Relaxed structures from a DFT study of Y on Zn's site in ZnO (P63mc)

They can include metastable forms and reference structures, such as a clean host or a free molecule. Learned potentials proposed many of the starting structures, and made any amorphous part.

A periodic cell (O36YZn35, charge +1), relaxed in r2SCAN:
72
Lattice="9.7064 0 0 4.8532 8.406 0 0 0 10.4233" pbc="T T T"
Zn 3.313 1.877 0.009
Zn 6.406 1.875 0.008
Zn 8.063 4.737 0.01
Zn 11.371 4.731 0.008
Zn 6.517 7.412 0.01
Zn 12.916 7.41 0.009
O 3.225 1.864 1.976
O 6.488 1.863 1.976
O 4.858 4.671 1.957
O 8.102 4.661 1.977
O 11.318 4.659 1.975
O 6.472 7.486 1.977
O 9.709 7.471 1.96
O 12.948 7.486 1.977
O 9.712 1.869 2.101
Zn 4.854 0.927 2.598
Zn 3.246 3.739 2.601
Zn 6.465 3.737 2.602
Zn 4.854 6.53 2.604
Zn 8.095 6.539 2.603
Zn 11.32 6.538 2.597
Zn 1.656 0.914 2.697
Zn 8.058 0.915 2.695
Zn 9.709 3.776 2.695
O 4.861 0.935 4.563
O 3.251 3.743 4.567
O 6.472 3.742 4.569
O 9.713 3.731 4.65
O 4.861 6.534 4.57
O 8.102 6.543 4.57
O 11.33 6.542 4.563
O 1.618 0.94 4.652
O 8.101 0.94 4.65
Zn 3.264 1.886 5.197
Zn 6.457 1.885 5.201
Zn 4.862 4.674 5.214
Zn 8.074 4.684 5.202
Zn 11.354 4.684 5.197
Zn 6.478 7.45 5.203
Zn 9.721 7.479 5.197
Zn 12.951 7.45 5.202
Zn 9.714 1.87 5.295
O 3.256 1.885 7.168
O 6.453 1.882 7.171
O 4.857 4.669 7.191
O 8.068 4.674 7.173
O 11.35 4.673 7.168
O 6.468 7.444 7.173
O 12.947 7.442 7.171
O 9.71 7.471 7.169
O 9.707 1.862 7.325
Zn 1.685 0.894 7.736
Zn 8.023 0.89 7.738
Zn 9.709 3.802 7.736
Zn 4.852 0.926 7.791
Zn 3.244 3.737 7.815
Zn 6.465 3.735 7.816
Zn 4.853 6.528 7.816
Zn 8.097 6.537 7.79
Zn 11.318 6.534 7.792
O 1.771 0.855 9.734
O 7.946 0.85 9.737
O 9.716 3.903 9.734
O 4.859 0.922 9.764
O 3.239 3.736 9.799
O 6.494 3.733 9.799
O 11.317 6.546 9.765
O 4.863 6.557 9.8
O 8.114 6.551 9.762
Y 9.708 1.866 10.363
Zn 4.869 4.678 10.411
Zn 9.718 7.478 10.412

A periodic cell (O70YZn69, charge +1), relaxed in r2SCAN:
140
Lattice="9.7064 5.604 -5.2116 3.2355 11.208 5.2116 11.3242 -2.802 5.2116" pbc="T T T"
O 8.092 4.675 -3.227
O 11.319 4.683 -3.226
O 9.709 7.473 -3.15
Zn 6.47 3.731 -2.597
Zn 9.711 3.74 -2.584
Zn 8.057 6.519 -2.544
Zn 11.363 6.522 -2.531
O 1.766 0.84 -0.665
O 19.25 3.64 -0.668
O 6.467 3.737 -0.624
O 9.7 3.744 -0.613
O 12.92 3.74 -0.62
O 16.116 3.721 -0.636
O 8.09 6.538 -0.59
O 11.337 6.542 -0.578
O 14.565 6.55 -0.611
O 9.716 9.349 -0.578
O 12.95 9.345 -0.611
O 11.339 12.138 -0.613
Zn 3.331 1.864 0.014
Zn 6.499 1.877 0.014
Zn 9.701 1.878 0.006
Zn 12.952 1.877 0
Zn 4.854 4.669 0.007
Zn 8.079 4.665 0.022
Zn 11.314 4.668 0.03
Zn 14.525 4.685 0.007
Zn 17.684 4.665 0.02
Zn 6.462 7.465 0.021
Zn 9.71 7.474 0.025
Zn 12.956 7.488 0.035
Zn 16.179 7.481 0.032
Zn 8.082 10.265 0.029
Zn 11.345 10.277 0.035
Zn 14.563 10.275 0.039
Zn 12.952 13.07 0.03
O 4.834 -0.924 1.983
O 3.229 1.87 1.984
O 6.464 1.878 1.992
O 9.676 1.89 1.984
O 12.972 1.893 1.977
O 16.187 1.873 1.98
O 1.617 4.662 1.982
O 4.848 4.666 1.982
O 8.071 4.671 1.992
O 11.319 4.673 2.001
O 14.567 4.681 1.98
O 17.801 4.669 1.985
O 6.464 7.456 1.991
O 9.704 7.47 1.998
O 12.95 7.487 2.009
O 16.189 7.481 2.006
O 19.421 7.46 1.986
O 8.088 10.268 2
O 11.34 10.273 2.009
O 14.564 10.277 2.016
O 17.79 10.269 2.005
O 9.719 13.077 1.98
O 12.955 13.081 2.004
O 16.171 13.073 2.005
Zn 11.326 1.024 2.541
Zn 4.856 0.939 2.623
Zn 8.072 0.942 2.625
Zn 14.573 0.94 2.611
Zn 3.241 3.739 2.627
Zn 6.459 3.741 2.632
Zn 16.172 3.736 2.614
Zn 9.69 3.757 2.619
Zn 12.949 3.759 2.612
Zn 4.854 6.523 2.632
Zn 8.086 6.536 2.615
Zn 11.328 6.546 2.612
Zn 14.568 6.543 2.613
Zn 17.801 6.537 2.627
Zn 6.482 9.315 2.619
Zn 9.715 9.339 2.612
Zn 19.41 9.336 2.618
Zn 8.113 12.136 2.612
Zn 11.332 12.146 2.613
Zn 17.795 12.141 2.618
Zn 16.173 14.942 2.619
Zn 21.037 6.579 2.68
Zn 12.954 9.347 2.659
Zn 16.176 9.345 2.652
Zn 14.562 12.138 2.652
O 11.318 1.109 4.545
O 8.097 0.927 4.609
O 14.547 0.924 4.593
O 6.468 3.738 4.608
O 16.177 3.73 4.587
O 9.691 3.793 4.592
O 12.958 3.786 4.586
O 4.855 6.532 4.607
O 8.094 6.54 4.593
O 14.569 6.544 4.587
O 17.799 6.527 4.598
O 11.331 6.552 4.589
O 3.235 9.348 4.607
O 6.515 9.297 4.592
O 9.723 9.337 4.589
O 16.165 9.347 4.641
O 19.408 9.318 4.591
O 12.967 9.355 4.646
O 8.14 12.129 4.586
O 11.335 12.147 4.588
O 14.56 12.128 4.642
O 17.787 12.136 4.591
O 20.989 12.095 4.575
Y 11.322 -0.937 5.127
Zn 9.653 1.962 5.231
Zn 12.989 1.95 5.223
Zn 8.067 4.693 5.239
Zn 11.327 4.69 5.215
Zn 14.583 4.689 5.225
Zn 6.481 7.441 5.24
Zn 9.709 7.472 5.21
Zn 12.952 7.466 5.206
Zn 16.183 7.462 5.218
Zn 4.909 10.179 5.23
Zn 21.028 10.235 5.217
Zn 8.11 10.264 5.216
Zn 11.324 10.285 5.207
Zn 17.809 10.275 5.211
Zn 22.591 12.979 5.231
Zn 19.401 13.068 5.214
Zn 14.569 10.279 5.317
O 11.325 4.647 7.193
O 14.566 4.658 7.203
O 12.94 7.431 7.187
O 16.181 7.434 7.195
O 9.701 7.468 7.191
O 11.289 10.292 7.188
O 17.831 10.286 7.189
O 14.56 10.273 7.367
Zn 12.861 9.292 7.746
Zn 12.95 3.734 7.833
Zn 11.308 6.515 7.808
Zn 14.559 6.518 7.836
Zn 9.68 9.335 7.809
Zn 16.257 9.296 7.754

A periodic cell (O36YZn35, charge +1), relaxed in HSE06:
72
Lattice="9.7064 0 0 4.8532 8.406 0 0 0 10.4233" pbc="T T T"
Zn 3.308 1.875 0.01
Zn 6.41 1.873 0.009
Zn 8.064 4.73 0.01
Zn 11.367 4.726 0.01
Zn 6.513 7.417 0.009
Zn 12.916 7.413 0.009
O 3.226 1.864 1.979
O 6.488 1.864 1.979
O 4.858 4.671 1.956
O 8.105 4.661 1.978
O 11.318 4.66 1.979
O 6.473 7.487 1.978
O 9.71 7.472 1.961
O 12.949 7.485 1.978
O 9.709 1.867 2.074
Zn 4.857 0.927 2.6
Zn 3.247 3.74 2.599
Zn 6.468 3.739 2.599
Zn 4.857 6.53 2.599
Zn 8.097 6.54 2.601
Zn 11.323 6.54 2.6
Zn 1.65 0.917 2.69
Zn 8.062 0.916 2.691
Zn 9.71 3.768 2.69
O 1.618 0.94 4.647
O 4.86 0.934 4.567
O 8.101 0.939 4.647
O 3.249 3.742 4.568
O 6.472 3.743 4.569
O 9.714 3.73 4.647
O 4.861 6.533 4.568
O 8.097 6.541 4.568
O 11.329 6.541 4.567
Zn 3.262 1.885 5.199
Zn 6.458 1.885 5.199
Zn 4.861 4.673 5.213
Zn 8.075 4.682 5.2
Zn 11.354 4.682 5.199
Zn 12.952 7.449 5.199
Zn 6.477 7.451 5.2
Zn 9.714 7.475 5.195
Zn 9.713 1.87 5.286
O 3.258 1.882 7.171
O 6.454 1.882 7.172
O 4.858 4.669 7.192
O 8.071 4.678 7.173
O 11.35 4.677 7.172
O 6.472 7.447 7.173
O 12.948 7.445 7.172
O 9.71 7.471 7.172
O 9.708 1.865 7.324
Zn 1.685 0.896 7.736
Zn 8.025 0.894 7.733
Zn 9.71 3.807 7.736
Zn 4.855 0.926 7.798
Zn 3.245 3.738 7.814
Zn 6.469 3.737 7.814
Zn 4.857 6.531 7.813
Zn 8.098 6.539 7.796
Zn 11.321 6.538 7.798
O 1.757 0.864 9.74
O 7.959 0.857 9.738
O 9.716 3.887 9.74
O 4.859 0.924 9.774
O 3.234 3.733 9.8
O 6.491 3.732 9.801
O 8.108 6.546 9.772
O 11.319 6.544 9.774
O 4.861 6.556 9.801
Y 9.706 1.865 10.356
Zn 4.863 4.675 10.409
Zn 9.714 7.475 10.412

A periodic cell (O36YZn35, net moment 1 μB), relaxed in HSE06:
72
Lattice="9.7064 0 0 4.8532 8.406 0 0 0 10.4233" pbc="T T T"
Zn 3.314 1.873 0.012
Zn 6.416 1.872 0.011
Zn 8.07 4.729 0.011
Zn 11.373 4.724 0.011
Zn 6.519 7.416 0.011
Zn 12.923 7.414 0.011
O 3.235 1.864 1.98
O 6.497 1.863 1.98
O 4.867 4.671 1.957
O 8.113 4.66 1.979
O 11.326 4.659 1.979
O 6.482 7.487 1.979
O 9.719 7.472 1.963
O 12.958 7.486 1.98
O 9.718 1.868 2.066
Zn 4.865 0.928 2.602
Zn 3.255 3.74 2.601
Zn 6.476 3.739 2.602
Zn 4.866 6.53 2.602
Zn 8.105 6.539 2.603
Zn 11.331 6.538 2.602
Zn 1.659 0.917 2.692
Zn 8.07 0.916 2.693
Zn 9.718 3.768 2.693
O 1.624 0.94 4.648
O 4.867 0.933 4.57
O 8.11 0.94 4.649
O 3.256 3.742 4.57
O 6.48 3.741 4.571
O 9.721 3.728 4.649
O 4.868 6.534 4.571
O 8.105 6.541 4.571
O 11.336 6.54 4.57
Zn 3.269 1.885 5.2
Zn 6.467 1.885 5.202
Zn 4.869 4.673 5.213
Zn 8.083 4.682 5.201
Zn 11.361 4.682 5.201
Zn 6.485 7.452 5.202
Zn 9.722 7.475 5.197
Zn 12.959 7.451 5.202
Zn 9.721 1.87 5.293
O 3.266 1.883 7.172
O 6.463 1.882 7.174
O 4.866 4.671 7.191
O 8.08 4.678 7.174
O 11.358 4.678 7.174
O 6.481 7.448 7.174
O 12.956 7.447 7.174
O 9.719 7.472 7.173
O 9.718 1.866 7.329
Zn 1.694 0.896 7.739
Zn 8.034 0.895 7.739
Zn 9.718 3.807 7.739
Zn 4.863 0.927 7.799
Zn 3.253 3.739 7.815
Zn 6.477 3.739 7.815
Zn 4.865 6.532 7.814
Zn 8.106 6.539 7.799
Zn 11.329 6.538 7.8
O 1.754 0.867 9.744
O 7.977 0.864 9.746
O 9.721 3.872 9.745
O 4.865 0.922 9.774
O 3.24 3.731 9.8
O 6.498 3.729 9.801
O 8.115 6.545 9.773
O 11.326 6.543 9.775
O 4.867 6.555 9.8
Y 9.72 1.86 10.353
Zn 4.869 4.673 10.409
Zn 9.721 7.474 10.415

A periodic cell (O36YZn35, charge +1), relaxed in DD-RSH-CAM:
72
Lattice="9.7064 0 0 4.8532 8.406 0 0 0 10.4233" pbc="T T T"
Zn 3.308 1.872 0.008
Zn 6.411 1.871 0.007
Zn 8.065 4.729 0.007
Zn 11.365 4.727 0.008
Zn 6.513 7.418 0.007
Zn 12.916 7.415 0.007
O 3.227 1.863 1.979
O 6.487 1.863 1.978
O 4.858 4.671 1.957
O 8.104 4.662 1.978
O 11.318 4.662 1.98
O 6.474 7.486 1.978
O 9.711 7.472 1.963
O 12.948 7.484 1.978
O 9.708 1.867 2.068
Zn 4.857 0.927 2.601
Zn 3.246 3.74 2.598
Zn 6.469 3.739 2.599
Zn 4.857 6.531 2.599
Zn 8.098 6.541 2.602
Zn 11.323 6.54 2.601
Zn 1.65 0.917 2.687
Zn 8.061 0.915 2.689
Zn 9.71 3.768 2.688
O 1.619 0.939 4.645
O 4.86 0.934 4.57
O 8.1 0.938 4.646
O 3.249 3.742 4.569
O 6.473 3.742 4.57
O 9.714 3.731 4.646
O 4.861 6.534 4.569
O 8.097 6.54 4.57
O 11.329 6.541 4.57
Zn 3.261 1.885 5.199
Zn 6.459 1.885 5.199
Zn 4.861 4.673 5.21
Zn 8.076 4.681 5.2
Zn 11.353 4.681 5.2
Zn 6.476 7.452 5.2
Zn 9.713 7.474 5.196
Zn 12.952 7.45 5.199
Zn 9.713 1.87 5.278
O 3.257 1.88 7.173
O 6.455 1.881 7.173
O 4.858 4.669 7.193
O 8.073 4.678 7.174
O 11.348 4.678 7.174
O 6.473 7.449 7.174
O 12.947 7.447 7.173
O 9.71 7.471 7.174
O 9.708 1.866 7.319
Zn 1.683 0.898 7.736
Zn 8.027 0.896 7.733
Zn 9.71 3.805 7.736
Zn 4.856 0.927 7.798
Zn 3.244 3.738 7.812
Zn 6.47 3.738 7.812
Zn 4.857 6.532 7.811
Zn 8.097 6.539 7.797
Zn 11.322 6.538 7.798
O 1.75 0.867 9.743
O 7.967 0.862 9.74
O 9.716 3.879 9.743
O 4.859 0.924 9.777
O 3.233 3.732 9.802
O 6.491 3.732 9.802
O 8.107 6.545 9.776
O 11.32 6.544 9.777
O 4.861 6.555 9.802
Y 9.707 1.866 10.359
Zn 4.862 4.674 10.408
Zn 9.714 7.474 10.411

A periodic cell (O36YZn35, net moment 1 μB), relaxed in DD-RSH-CAM:
72
Lattice="9.7064 0 0 4.8532 8.406 0 0 0 10.4233" pbc="T T T"
Zn 3.316 1.872 0.01
Zn 6.416 1.871 0.01
Zn 8.069 4.728 0.01
Zn 11.372 4.725 0.01
Zn 6.519 7.414 0.009
Zn 12.922 7.413 0.01
O 3.237 1.864 1.981
O 6.496 1.863 1.98
O 4.867 4.671 1.959
O 8.113 4.663 1.98
O 11.327 4.662 1.981
O 6.483 7.486 1.98
O 9.72 7.472 1.966
O 12.957 7.485 1.981
O 9.719 1.868 2.066
Zn 4.865 0.928 2.604
Zn 3.255 3.74 2.6
Zn 6.478 3.739 2.6
Zn 4.867 6.531 2.601
Zn 8.107 6.54 2.604
Zn 11.332 6.54 2.604
Zn 1.66 0.917 2.688
Zn 8.07 0.916 2.689
Zn 9.719 3.77 2.689
O 1.624 0.939 4.647
O 4.867 0.933 4.572
O 8.108 0.938 4.647
O 3.255 3.741 4.572
O 6.48 3.74 4.572
O 9.72 3.728 4.647
O 4.867 6.534 4.572
O 8.104 6.54 4.573
O 11.336 6.54 4.572
Zn 3.268 1.883 5.2
Zn 6.466 1.883 5.202
Zn 4.868 4.672 5.211
Zn 8.083 4.681 5.202
Zn 11.359 4.68 5.202
Zn 6.484 7.451 5.202
Zn 9.721 7.474 5.199
Zn 12.958 7.45 5.202
Zn 9.72 1.869 5.285
O 3.266 1.881 7.174
O 6.465 1.881 7.175
O 4.867 4.671 7.192
O 8.082 4.679 7.175
O 11.357 4.679 7.175
O 6.483 7.45 7.175
O 12.956 7.449 7.176
O 9.72 7.472 7.177
O 9.719 1.867 7.325
Zn 1.693 0.898 7.737
Zn 8.038 0.897 7.737
Zn 9.719 3.806 7.738
Zn 4.865 0.929 7.798
Zn 3.253 3.739 7.813
Zn 6.478 3.739 7.813
Zn 4.866 6.532 7.813
Zn 8.106 6.54 7.798
Zn 11.331 6.539 7.799
O 1.755 0.865 9.744
O 7.977 0.863 9.745
O 9.721 3.874 9.745
O 4.865 0.921 9.776
O 3.239 3.731 9.801
O 6.497 3.73 9.802
O 8.114 6.545 9.775
O 11.325 6.543 9.777
O 4.867 6.554 9.801
Y 9.718 1.864 10.358
Zn 4.868 4.672 10.41
Zn 9.72 7.473 10.415
